Relaxed structures: Al3In3P2As3Sb

In Al3In3P2As3Sb, every As atom was replaced by N or Bi. Each began in the structure of Al3In3P2As3Sb, and the atoms and the lattice relaxed within its symmetry.

Al3In3P2As3Sb (Pmm2), relaxed in OFR2 (VASP):
{"group": "Pmm2", "cell": {"a": 4.147, "b": 12.481, "c": 5.864}, "sites": [["Al", "1d", 0.5, 0.5, 0.7825], ["Al", "2h", 0.5, 0.1631, 0.7363], ["As", "1c", 0.5, 0, 0.9774], ["As", "2h", 0.5, 0.3246, 0.9794], ["In", "1a", 0, 0, 0.2514], ["In", "2g", 0, 0.3173, 0.2488], ["P", "2g", 0, 0.1599, 0.5224], ["Sb", "1b", 0, 0.5, 0.5149]]}

Al3In3P2N3Sb (Pmm2), relaxed in PBEsol (VASP):
{"group": "Pmm2", "cell": {"a": 3.928, "b": 10.33, "c": 5.379}, "sites": [["Al", "1d", 0.5, 0.5, 0.8415], ["Al", "2h", 0.5, 0.1628, 0.7935], ["In", "1a", 0, 0, 0.1832], ["In", "2g", 0, 0.3153, 0.174], ["N", "1c", 0.5, 0, 0.9732], ["N", "2h", 0.5, 0.3249, 0.9738], ["P", "2g", 0, 0.1609, 0.5431], ["Sb", "1b", 0, 0.5, 0.5332]]}

Al3In3P2N3Sb (Pmm2), relaxed in OFR2 (VASP):
{"group": "Pmm2", "cell": {"a": 3.91, "b": 10.37, "c": 5.399}, "sites": [["Al", "1d", 0.5, 0.5, 0.8378], ["Al", "2h", 0.5, 0.1629, 0.7932], ["In", "1a", 0, 0, 0.1858], ["In", "2g", 0, 0.3156, 0.1765], ["N", "1c", 0.5, 0, 0.9732], ["N", "2h", 0.5, 0.3252, 0.9735], ["P", "2g", 0, 0.1611, 0.5427], ["Sb", "1b", 0, 0.5, 0.5314]]}

Al3In3P2Bi3Sb (Pmm2), relaxed in PBEsol (VASP):
{"group": "Pmm2", "cell": {"a": 4.336, "b": 13.265, "c": 6.207}, "sites": [["Al", "1d", 0.5, 0.5, 0.7585], ["Al", "2h", 0.5, 0.1624, 0.7117], ["Bi", "1c", 0.5, 0, 0.9798], ["Bi", "2h", 0.5, 0.3242, 0.9801], ["In", "1a", 0, 0, 0.2779], ["In", "2g", 0, 0.3162, 0.2753], ["P", "2g", 0, 0.1593, 0.5194], ["Sb", "1b", 0, 0.5, 0.5108]]}

Al3In3P2Bi3Sb (Pmm2), relaxed in OFR2 (VASP):
{"group": "Pmm2", "cell": {"a": 4.326, "b": 13.236, "c": 6.209}, "sites": [["Al", "1d", 0.5, 0.5, 0.7575], ["Al", "2h", 0.5, 0.1627, 0.7138], ["Bi", "1c", 0.5, 0, 0.9799], ["Bi", "2h", 0.5, 0.3247, 0.9801], ["In", "1a", 0, 0, 0.2772], ["In", "2g", 0, 0.3167, 0.2742], ["P", "2g", 0, 0.1596, 0.5194], ["Sb", "1b", 0, 0.5, 0.5105]]}
